Relaxed structures: Sr2HfTiO6

In Sr2HfTiO6 at 3 GPa, every Hf atom was replaced by Zr, Nb or Sn. Each began in the structure of Sr2HfTiO6, and the atoms and the lattice relaxed at 3 GPa within its symmetry.

Sr2ZrTiO6 (P4/mmm), at 3 GPa, relaxed in PBEsol (VASP):
{"group": "P4/mmm", "cell": {"a": 5.633, "c": 4.018}, "sites": [["O", "1a", 0, 0, 0], ["O", "1c", 0.5, 0.5, 0], ["O", "4k", 0.242, 0.242, 0.5], ["Sr", "2f", 0, 0.5, 0], ["Ti", "1b", 0, 0, 0.5], ["Zr", "1d", 0.5, 0.5, 0.5]]}

Sr2NbTiO6 (P4/mmm), at 3 GPa, relaxed in PBEsol (VASP):
{"group": "P4/mmm", "cell": {"a": 5.565, "c": 3.948}, "sites": [["Nb", "1d", 0.5, 0.5, 0.5], ["O", "1a", 0, 0, 0], ["O", "1c", 0.5, 0.5, 0], ["O", "4k", 0.2486, 0.2486, 0.5], ["Sr", "2f", 0, 0.5, 0], ["Ti", "1b", 0, 0, 0.5]]}
